Relaxed structures: Ba2IrAgC

One point defect at a time was put into Ba2IrAgC: Ba vacancy; Ir vacancy. The perfect cell has 30 atoms. Its lattice was held, and the atoms relaxed.

Ba2IrAgC (P4/mmm), relaxed in PBEsol (VASP):
{"group": "P4/mmm", "cell": {"a": 5.762, "c": 3.854}, "sites": [["Ag", "1c", 0.5, 0.5, 0], ["Ba", "2e", 0, 0.5, 0.5], ["C", "1b", 0, 0, 0.5], ["Ir", "1a", 0, 0, 0]]}

A neutral Ba vacancy in Ba2IrAgC (P4/mmm), 30-atom cell, relaxed in r2SCAN (VASP):
29
Lattice="-5.8739 5.8739 0 -5.8739 -5.8739 0 5.8739 0 11.6022" pbc="T T T"
Ag -2.685 2.695 0.444
Ba -3.38 -0.567 1.919
C -0.387 0.064 1.92
Ba -9.123 0.233 1.917
C -6.197 0.222 1.924
Ba -5.724 3.045 1.98
Ag -2.36 2.453 3.234
Ir -0.303 0.119 3.848
Ir -6.146 0.26 3.862
Ag -2.47 -3.155 4.293
Ba -5.772 -2.835 5.394
C -5.983 0.148 5.797
Ba -2.976 0.129 5.793
C -0.082 0.105 5.786
Ba -2.972 5.643 5.799
Ba -5.622 3.028 6.015
Ag -2.763 -3.048 7.34
Ir -5.91 0.099 7.73
Ir -0.014 0.055 7.721
Ag -2.773 2.847 8.134
Ba 0.285 2.991 9.499
Ba -2.952 -0.226 9.635
C -5.935 0.047 9.661
C -0.083 0.103 9.658
Ba 2.919 0.099 9.664
Ba 0.087 -2.896 10.187
Ag -2.438 2.732 11.189
Ir 5.62 -0.032 11.6
Ir -0.248 0.248 11.593

A neutral Ba vacancy in Ba2IrAgC (P4/mmm), 30-atom cell, relaxed in PBEsol (VASP):
29
Lattice="-5.762 5.762 0 -5.762 -5.762 0 5.762 0 11.561" pbc="T T T"
Ir -0.374 0.113 0.004
Ir -6.081 0.34 0
Ag -2.365 2.316 0.479
Ba -3.404 -0.662 1.91
C -0.484 0.117 1.926
Ba -9.002 0.259 1.914
C -6.143 0.3 1.93
Ba -5.517 3.038 1.94
Ag -2.272 2.279 3.263
Ir -0.344 0.099 3.847
Ir -6.098 0.352 3.859
Ag -2.318 -3.145 4.274
Ba -5.654 -2.78 5.432
Ba -2.951 0.056 5.781
C -0.112 0.121 5.775
C -5.913 0.189 5.783
Ba -2.941 5.527 5.785
Ba -5.435 2.992 5.97
Ag -2.604 -3.056 7.341
Ir -5.83 0.116 7.711
Ir -0.087 0.142 7.704
Ag -2.538 2.681 8.045
Ba 0.36 2.992 9.495
Ba -2.932 -0.233 9.608
Ba 2.812 0.029 9.587
C -5.878 0.119 9.639
C -0.151 0.196 9.634
Ba 0.114 -2.781 9.992
Ag -2.313 2.613 11.136

A neutral Ir vacancy in Ba2IrAgC (P4/mmm), 30-atom cell, relaxed in r2SCAN (VASP):
29
Lattice="-5.8739 5.8739 0 -5.8739 -5.8739 0 5.8739 0 11.6022" pbc="T T T"
Ir -5.932 -0.037 0.01
Ag -2.871 -2.849 0.087
C -5.885 0.01 1.928
Ba -2.984 0.124 1.946
Ba -5.772 2.912 1.946
Ba -5.824 -2.866 1.987
Ba -8.762 0.071 1.987
C 0.171 0.193 2.37
Ir -5.876 0.019 3.848
Ag -2.619 -2.598 3.865
Ir -0.42 -0.399 3.987
Ag -2.961 2.935 3.988
C -6.118 -0.223 5.743
Ba 2.71 0.048 5.673
Ba 0.027 2.731 5.673
C -0.241 -0.22 5.875
Ba -3.163 -0.001 5.956
Ba -5.897 2.732 5.956
Ir -6.305 -0.409 7.629
Ag -2.628 3.267 7.637
Ag -2.956 -2.934 7.801
Ir -0.007 0.015 7.773
C -5.711 0.184 9.244
Ba 0.09 -2.873 9.645
Ba -2.895 0.111 9.645
C -0.019 0.003 9.693
Ba 2.885 0.067 9.685
Ba 0.045 2.907 9.685
Ag -2.791 -2.77 11.546

A neutral Ir vacancy in Ba2IrAgC (P4/mmm), 30-atom cell, relaxed in PBEsol (VASP):
29
Lattice="-5.762 5.762 0 -5.762 -5.762 0 5.762 0 11.561" pbc="T T T"
Ir -5.847 -0.063 0.01
Ag -2.822 -2.801 0.061
C -5.782 0.001 1.926
Ba -2.931 0.121 1.917
Ba -5.662 2.853 1.917
Ba -5.702 -2.823 1.986
Ba -8.606 0.081 1.986
C 0.148 0.169 2.342
Ir -5.754 0.029 3.843
Ag -2.541 -2.52 3.866
Ag -2.916 2.867 3.944
Ir -0.436 -0.415 3.968
Ba 2.661 0.054 5.64
Ba 0.033 2.683 5.64
C -6.005 -0.222 5.728
C -0.241 -0.22 5.851
Ba -3.1 0.023 5.948
Ba -5.76 2.683 5.948
Ir -6.205 -0.421 7.61
Ag -2.547 3.236 7.64
Ag -2.911 -2.89 7.744
Ir 0.004 0.025 7.739
C -5.622 0.161 9.238
Ba 0.085 -2.831 9.604
Ba -2.852 0.106 9.604
C -0.027 -0.005 9.655
Ba 2.826 0.085 9.671
Ba 0.064 2.847 9.671
Ag -2.686 -2.665 11.531
